Computed properties of ScInO3 (Pnma)

This crystal was modelled from ScAlO3 (Pnma) by replacing Al by In.

HSE06: hybrid DFT, gave the structure
r2SCAN: meta-GGA DFT, relaxed for itself
SevenNet-0+D3(BJ): machine-learned potential, relaxed for itself

Computing times, on virtual CPUs of a shared Intel Xeon server
Method | k-points | One run
HSE06 | 3×2×3 | 3.6 min on 1 CPU
r2SCAN | 4×3×5 | 2.9 min on 1 CPU
r2SCAN+D3(BJ) | 4×3×5 | 66 s on 1 CPU
DD-PBE0 | 3×2×3 | 3.9 min on 1 CPU
SevenNet-0+D3(BJ) | n/a | under 1 s on 1 CPU
One run is the wall time to compute the 20-atom cell from scratch, at fixed geometry with those k-points, plus any analysis of its bands, orbitals and charges, which differs between methods. One run of DD-PBE0 leaves out the run for its permittivity. Semilocal runs correct the energies, forces and stresses of HSE06 for a coarse k-mesh, and a single run's time leaves them out.

A machine-learned potential finds that this structure, once disturbed, distorts and gains at least 24 meV per atom. The HSE06 k-mesh is coarse, which can put its gap about 0.05 eV off.

The crystal is orthorhombic (Pnma). Its primitive cell in POSCAR format:
ScInO3
1.0
5.5136 0 0
0 8.2387 0
0 0 5.2485
O In Sc
12 4 4
Direct
0.402 0.25 0.6647
0.598 0.75 0.3353
0.098 0.75 0.1647
0.902 0.25 0.8353
0.1854 0.5883 0.6817
0.8146 0.4117 0.3183
0.3146 0.4117 0.1817
0.6854 0.5883 0.8183
0.6854 0.9117 0.8183
0.3146 0.0883 0.1817
0.8146 0.0883 0.3183
0.1854 0.9117 0.6817
0 0 0
0.5 0 0.5
0.5 0.5 0.5
0 0.5 0
0.0518 0.25 0.478
0.9482 0.75 0.522
0.4482 0.75 0.978
0.5518 0.25 0.022

Band gap (eV): HSE06 gives 4.45, r2SCAN gives 3.58
Formation energy (eV/atom): HSE06 gives −2.545, r2SCAN gives −2.721, SevenNet-0+D3(BJ) gives −2.555
Volume per atom (Å³): HSE06 gives 11.92, r2SCAN gives 11.95, SevenNet-0+D3(BJ) gives 12.13
Bulk modulus (GPa): SevenNet-0+D3(BJ) gives 148
Harmonic-mean electron mass (m_e): r2SCAN gives 0.435
Harmonic-mean hole mass (m_e): r2SCAN gives 1.65

In HSE06 the gap is direct.

At 0 K, HSE06 finds it unstable, with imaginary vibration at the zone centre (down to 139i cm⁻¹).